Ga4SiGeTe2 (I-4)

This crystal was built from Ga2GeTe (I-42d) by rearranging the Ge and Te atoms into a pattern of space group I-4, then replacing 50% of the Ge by Si in an ordered pattern.

VASP relaxed the cell in r2SCAN, with PBE PAW potentials (Si, Ga_d, Ge_d, Te), a 500 eV cutoff, Gaussian smearing of 0.02 eV. A copy was also relaxed with the hybrid HSE06 (VASP), PBEsol (GPAW) and the machine-learned potential PET-OMat-S+D3(BJ).

Computing times, on virtual CPUs of a shared Intel Xeon server
Method | k-points | One run
r2SCAN (VASP) | 6×6×6 | not given
r2SCAN (GPAW) | 6×6×6 | 3.1 min on 2 CPUs
PBEsol (GPAW) | 6×6×6 | 1.9 min on 2 CPUs
GLLB-SC (GPAW) | 6×6×6 | 2 min on 2 CPUs
TASK (GPAW) | 6×6×6 | 3.1 min on 2 CPUs
HSEsol (VASP) | 3×3×3 | not given
HSE06 (VASP) | 3×3×3 | not given
PET-OMat-S+D3(BJ) | n/a | under 1 s on 1 CPU
One run is the wall time to compute the 8-atom cell from scratch, at fixed geometry with those k-points, plus any analysis of its bands, orbitals and charges, which differs between methods. Semilocal runs correct the energies, forces and stresses of HSEsol (VASP) and HSE06 (VASP) for a coarse k-mesh, and a single run's time leaves them out.

Spin-orbit coupling is left out of the properties listed below, though the crystal holds Te. The HSE06 k-mesh is coarse, which can put its gap about 0.05 eV off.

The crystal is tetragonal (I-4). Its primitive cell in POSCAR format:
Ga4SiGeTe2
1.0
-2.9672 2.9672 5.9421
2.9672 -2.9672 5.9421
2.9672 2.9672 -5.9421
Ga Si Te Ge
4 1 2 1
Direct
0.6269 0.5766 0.4553
0.4234 0.8788 0.0504
0.1212 0.1716 0.5447
0.8284 0.3731 0.9496
0.75 0.25 0.5
0 0 0
0.25 0.75 0.5
0.5 0.5 0

Ga has 1 Ge at 2.44, 1 Si at 2.40 and 2 Te at 2.74 to 2.75 Å.

Property | r2SCAN | HSE06 | PBEsol | PET-OMat-S+D3(BJ)
Band gap (eV) | 0.96 | 1.30 | 0.56 | n/a
Formation energy (eV/atom) | −0.220 | −0.229 | −0.134 | −0.134
Volume per atom (Å³) | 26.16 | 26.36 | 26.13 | 26.17
Bulk modulus (GPa) | 55 | n/a | 55 | 51
Harmonic-mean electron mass (m_e) | 0.155 | n/a | 0.039 | n/a
Harmonic-mean hole mass (m_e) | 0.13 | 0.15 | 0.09 | n/a
Shear modulus (GPa) | 34 | n/a | 31 | 28
Debye temperature from elasticity (K) | 291 | n/a | 275 | 264

In r2SCAN the gap is indirect.

At 0 K, PBEsol finds no imaginary vibration at the zone centre.